Trigonal Al2B4As3Sb3 from first principles

This crystal was derived from Ga2B4As3Sb3 (P3m1; itself made from BAs by substitution) by replacing Ga by Al.

We optimised the atoms and lattice with plane-wave r2SCAN in our DFT code, keeping the symmetry. For comparison we relaxed it with the hybrid HSE06 (our DFT code) and PBEsol (our DFT code).

Computing times, on virtual CPUs of a shared AMD EPYC server
Method | k-points | One run
r2SCAN (our DFT code) | 10×10×2 | 1.7 min on 1 CPU
PBEsol (our DFT code) | 10×10×2 | 56 s on 1 CPU
r2SCAN+SOC (our DFT code) | 10×10×2 | 93 s on 2 CPUs
HSE06 (our DFT code) | 10×10×2 | 74 s on 8 CPUs
CAM-B3LYP+SOC (our DFT code) | 4×4×1 | 2.9 min on 4 CPUs
One run is the wall time to compute the 12-atom cell from scratch, at fixed geometry with those k-points, plus any analysis of its bands, orbitals and charges, which differs between methods. Semilocal runs correct the energies, forces and stresses of CAM-B3LYP+SOC (our DFT code) for a coarse k-mesh, and a single run's time leaves them out.

Spin-orbit coupling is left out of the properties listed below, though the crystal holds Sb.

The crystal is trigonal (P3m1). Its primitive cell in extended XYZ format, in Å:
12
Lattice="-1.8771 -3.2512 0 3.7541 0 0 0 0 18.6575" pbc="T T T"
B 0 -2.167 12.97
B 1.877 -1.084 10.248
B 0 0 7.221
B 0 -2.167 4.202
Al 0 0 16.004
Al 1.877 -1.084 0.749
As 0 0 18.443
As 0 -2.167 15.05
As 1.877 -1.084 12.316
Sb 0 0 9.495
Sb 0 -2.167 6.475
Sb 1.877 -1.084 3.437

Property | r2SCAN | HSE06 | PBEsol
Band gap (eV) | 0.56 | 1.07 | 0.38
Formation energy (eV/atom) | 0.033 | 0.033 | 0.131
Volume per atom (Å³) | 18.98 | 18.81 | 18.74
Bulk modulus (GPa) | n/a | n/a | 93

In r2SCAN the gap is direct; the conduction edge is mainly B s and As s. CAM-B3LYP typically makes a semiconductor's gap 2.5 eV too wide. The hybrid CAM-B3LYP+SOC in our DFT code disagrees on the band gap, giving 3.68 eV. TM in the program VASP has no result, as its relaxation didn't settle in 14 steps.

At 0 K, r2SCAN finds no imaginary vibration at the zone centre. In r2SCAN it is unstable against its elements.